Relaxed structures: HfZrS3Se

In HfZrS3Se, every Hf atom was replaced by Ti, V or Sn. Each began in the structure of HfZrS3Se, and the atoms and the lattice relaxed within its symmetry.

HfZrS3Se (Cm), relaxed in r2SCAN+D3(BJ) (our DFT code):
{"group": "Cm", "cell": {"a": 13.526, "b": 3.681, "c": 6.369, "beta": 118.06}, "sites": [["Hf", "2a", 0.0034, 0.5, 0.5006], ["S", "2a", 0.1214, 0.5, 0.9503], ["S", "2a", 0.1215, 0, 0.4597], ["S", "2a", 0.383, 0, 0.0518], ["Se", "2a", 0.3679, 0.5, 0.5333], ["Zr", "2a", 0.0028, 0, 0.0042]]}

HfZrS3Se (Cm), relaxed in rVV10 (our DFT code):
{"group": "Cm", "cell": {"a": 13.534, "b": 3.717, "c": 6.43, "beta": 118.36}, "sites": [["Hf", "2a", 0.0041, 0.5, 0.5014], ["S", "2a", 0.1233, 0.5, 0.9528], ["S", "2a", 0.1236, 0, 0.4614], ["S", "2a", 0.3812, 0, 0.0499], ["Se", "2a", 0.3651, 0.5, 0.5305], ["Zr", "2a", 0.0027, 0, 0.004]]}

HfZrS3Se (Cm), relaxed in optPBE-vdW (VASP):
{"group": "Cm", "cell": {"a": 13.801, "b": 3.706, "c": 6.412, "beta": 117.66}, "sites": [["Hf", "2a", 0.0037, 0.5, 0.5011], ["S", "2a", 0.1199, 0.5, 0.9489], ["S", "2a", 0.1201, 0, 0.4581], ["S", "2a", 0.3846, 0, 0.0534], ["Se", "2a", 0.3689, 0.5, 0.5343], ["Zr", "2a", 0.0028, 0, 0.0042]]}

HfZrS3Se (Cm), relaxed in r2SCAN+D3(BJ)-ATM (our DFT code):
{"group": "Cm", "cell": {"a": 13.601, "b": 3.685, "c": 6.377, "beta": 117.92}, "sites": [["Hf", "2a", 0.0033, 0.5, 0.5007], ["S", "2a", 0.1205, 0.5, 0.9493], ["S", "2a", 0.1206, 0, 0.4587], ["S", "2a", 0.3839, 0, 0.0527], ["Se", "2a", 0.3688, 0.5, 0.5341], ["Zr", "2a", 0.0029, 0, 0.0044]]}

HfZrS3Se (Cm), relaxed in HSE06+D3(BJ) (our DFT code):
{"group": "Cm", "cell": {"a": 13.125, "b": 3.637, "c": 6.293, "beta": 118.64}, "sites": [["Hf", "2a", 0.0034, 0.5, 0.5011], ["S", "2a", 0.1264, 0.5, 0.9564], ["S", "2a", 0.1267, 0, 0.4637], ["S", "2a", 0.3779, 0, 0.0458], ["Se", "2a", 0.3628, 0.5, 0.5286], ["Zr", "2a", 0.0028, 0, 0.0044]]}

TiZrS3Se (Cm), relaxed in rVV10 (our DFT code):
{"group": "Cm", "cell": {"a": 13.253, "b": 3.616, "c": 6.254, "beta": 117.69}, "sites": [["S", "2a", 0.1217, 0, 0.4691], ["S", "2a", 0.1249, 0.5, 0.941], ["S", "2a", 0.3799, 0, 0.0598], ["Se", "2a", 0.3656, 0.5, 0.5241], ["Ti", "2a", 0.0041, 0.5, 0.5003], ["Zr", "2a", 0.0038, 0, 0.0057]]}

TiZrS3Se (Cm), relaxed in optPBE-vdW (VASP):
{"group": "Cm", "cell": {"a": 13.52, "b": 3.608, "c": 6.241, "beta": 117.02}, "sites": [["S", "2a", 0.1183, 0, 0.4655], ["S", "2a", 0.1217, 0.5, 0.9379], ["S", "2a", 0.3831, 0, 0.0626], ["Se", "2a", 0.3694, 0.5, 0.5281], ["Ti", "2a", 0.0035, 0.5, 0.4998], ["Zr", "2a", 0.0041, 0, 0.0062]]}

TiZrS3Se (Cm), relaxed in r2SCAN+D3(BJ)-ATM (our DFT code):
{"group": "Cm", "cell": {"a": 13.288, "b": 3.584, "c": 6.201, "beta": 117.39}, "sites": [["S", "2a", 0.1192, 0, 0.4671], ["S", "2a", 0.1227, 0.5, 0.9383], ["S", "2a", 0.3821, 0, 0.0617], ["Se", "2a", 0.3689, 0.5, 0.5269], ["Ti", "2a", 0.0029, 0.5, 0.4995], ["Zr", "2a", 0.0043, 0, 0.0065]]}

TiZrS3Se (Cm), relaxed in HSE06+D3(BJ) (our DFT code):
{"group": "Cm", "cell": {"a": 12.808, "b": 3.526, "c": 6.102, "beta": 118.08}, "sites": [["S", "2a", 0.125, 0, 0.4738], ["S", "2a", 0.1284, 0.5, 0.9433], ["S", "2a", 0.3764, 0, 0.0563], ["Se", "2a", 0.3633, 0.5, 0.5207], ["Ti", "2a", 0.0025, 0.5, 0.4992], ["Zr", "2a", 0.0045, 0, 0.0067]]}

VZrS3Se (Cm), spin-polarized, relaxed in rVV10 (our DFT code):
{"group": "Cm", "cell": {"a": 13.152, "b": 3.545, "c": 6.149, "beta": 117.25}, "sites": [["S", "2a", 0.1226, 0, 0.4739], ["S", "2a", 0.1265, 0.5, 0.9389], ["S", "2a", 0.3768, 0, 0.058], ["Se", "2a", 0.3656, 0.5, 0.5174], ["V", "2a", 0.0049, 0.5, 0.5028], ["Zr", "2a", 0.0036, 0, 0.0091]]}

VZrS3Se (Cm), spin-polarized, relaxed in optPBE-vdW (VASP):
{"group": "Cm", "cell": {"a": 13.437, "b": 3.535, "c": 6.128, "beta": 116.56}, "sites": [["S", "2a", 0.1195, 0, 0.4688], ["S", "2a", 0.1229, 0.5, 0.9344], ["S", "2a", 0.3794, 0, 0.0583], ["Se", "2a", 0.3702, 0.5, 0.5188], ["V", "2a", 0.0054, 0.5, 0.5083], ["Zr", "2a", 0.0027, 0, 0.0114]]}

VZrS3Se (Cm), spin-polarized, relaxed in r2SCAN+D3(BJ)-ATM (our DFT code):
{"group": "Cm", "cell": {"a": 13.193, "b": 3.549, "c": 6.084, "beta": 116.84}, "sites": [["S", "2a", 0.1198, 0, 0.467], ["S", "2a", 0.1233, 0.5, 0.9349], ["S", "2a", 0.3777, 0, 0.054], ["Se", "2a", 0.371, 0.5, 0.5158], ["V", "2a", 0.007, 0.5, 0.5154], ["Zr", "2a", 0.0011, 0, 0.0128]]}

VZrS3Se (Cm), spin-polarized, relaxed in HSE06+D3(BJ) (our DFT code):
{"group": "Cm", "cell": {"a": 12.7, "b": 3.543, "c": 5.974, "beta": 117.77}, "sites": [["S", "2a", 0.127, 0.5, 0.9491], ["S", "2a", 0.3722, 0, 0.063], ["S", "2a", 0.3748, 0.5, 0.5275], ["Se", "2a", 0.1332, 0, 0.4897], ["V", "2a", 0.4936, 0, 0.4846], ["Zr", "2a", 0.4992, 0.5, 0.9861]]}

SnZrS3Se (Cm), relaxed in optPBE-vdW (VASP):
{"group": "Cm", "cell": {"a": 13.678, "b": 3.74, "c": 6.594, "beta": 116.62}, "sites": [["S", "2a", 0.1195, 0, 0.458], ["S", "2a", 0.1222, 0.5, 0.9466], ["S", "2a", 0.3859, 0, 0.0423], ["Se", "2a", 0.3668, 0.5, 0.5503], ["Sn", "2a", 0.4907, 0, 0.4829], ["Zr", "2a", 0.0149, 0, 0.02]]}

SnZrS3Se (Cm), relaxed in r2SCAN+D3(BJ)-ATM (our DFT code):
{"group": "Cm", "cell": {"a": 13.54, "b": 3.699, "c": 6.499, "beta": 116.9}, "sites": [["S", "2a", 0.1147, 0.5, 0.9544], ["S", "2a", 0.3784, 0, 0.055], ["S", "2a", 0.3801, 0.5, 0.5402], ["Se", "2a", 0.1324, 0, 0.457], ["Sn", "2a", 0.0055, 0.5, 0.5094], ["Zr", "2a", 0.489, 0.5, 0.984]]}

SnZrS3Se (Cm), relaxed in HSE06+D3(BJ) (our DFT code):
{"group": "Cm", "cell": {"a": 13.05, "b": 3.654, "c": 6.401, "beta": 117.66}, "sites": [["S", "2a", 0.1202, 0.5, 0.9606], ["S", "2a", 0.3725, 0, 0.0491], ["S", "2a", 0.3749, 0.5, 0.5339], ["Se", "2a", 0.1379, 0, 0.4627], ["Sn", "2a", 0.0054, 0.5, 0.5089], ["Zr", "2a", 0.4891, 0.5, 0.9848]]}

TiZrS3Se (Cm), held on the lattice of HfZrS3Se, relaxed in r2SCAN+D3(BJ) (our DFT code):
{"group": "Cm", "cell": {"a": 13.523, "b": 3.682, "c": 6.368, "beta": 118.04}, "sites": [["S", "2a", 0.1147, 0, 0.4642], ["S", "2a", 0.1176, 0.5, 0.9351], ["S", "2a", 0.387, 0, 0.0651], ["Se", "2a", 0.3731, 0.5, 0.5297], ["Ti", "2a", 0.0032, 0.5, 0.4992], ["Zr", "2a", 0.0043, 0, 0.0066]]}

TiZrS3Se (Cm), held on the lattice of HfZrS3Se, relaxed in rVV10 (our DFT code):
{"group": "Cm", "cell": {"a": 13.53, "b": 3.719, "c": 6.429, "beta": 118.34}, "sites": [["S", "2a", 0.1147, 0.5, 0.9366], ["S", "2a", 0.3807, 0, 0.0625], ["S", "2a", 0.3833, 0.5, 0.5344], ["Se", "2a", 0.1297, 0, 0.4735], ["Ti", "2a", 0.4945, 0, 0.4978], ["Zr", "2a", 0.4971, 0.5, 0.9952]]}

TiZrS3Se (Cm), held on the lattice of HfZrS3Se, relaxed in optPBE-vdW (VASP):
{"group": "Cm", "cell": {"a": 13.796, "b": 3.708, "c": 6.411, "beta": 117.66}, "sites": [["S", "2a", 0.1135, 0, 0.4623], ["S", "2a", 0.1163, 0.5, 0.9346], ["S", "2a", 0.3883, 0, 0.0658], ["Se", "2a", 0.374, 0.5, 0.5305], ["Ti", "2a", 0.0044, 0.5, 0.501], ["Zr", "2a", 0.0036, 0, 0.0059]]}

TiZrS3Se (Cm), held on the lattice of HfZrS3Se, relaxed in r2SCAN+D3(BJ)-ATM (our DFT code):
{"group": "Cm", "cell": {"a": 13.599, "b": 3.687, "c": 6.376, "beta": 117.91}, "sites": [["S", "2a", 0.1138, 0, 0.4632], ["S", "2a", 0.1167, 0.5, 0.9341], ["S", "2a", 0.3879, 0, 0.0659], ["Se", "2a", 0.3741, 0.5, 0.5306], ["Ti", "2a", 0.0032, 0.5, 0.4994], ["Zr", "2a", 0.0043, 0, 0.0067]]}

TiZrS3Se (Cm), held on the lattice of HfZrS3Se, relaxed in HSE06+D3(BJ) (our DFT code):
{"group": "Cm", "cell": {"a": 13.126, "b": 3.639, "c": 6.292, "beta": 118.64}, "sites": [["S", "2a", 0.1191, 0, 0.4695], ["S", "2a", 0.122, 0.5, 0.9385], ["S", "2a", 0.3827, 0, 0.061], ["Se", "2a", 0.3688, 0.5, 0.5247], ["Ti", "2a", 0.0027, 0.5, 0.4989], ["Zr", "2a", 0.0047, 0, 0.0073]]}
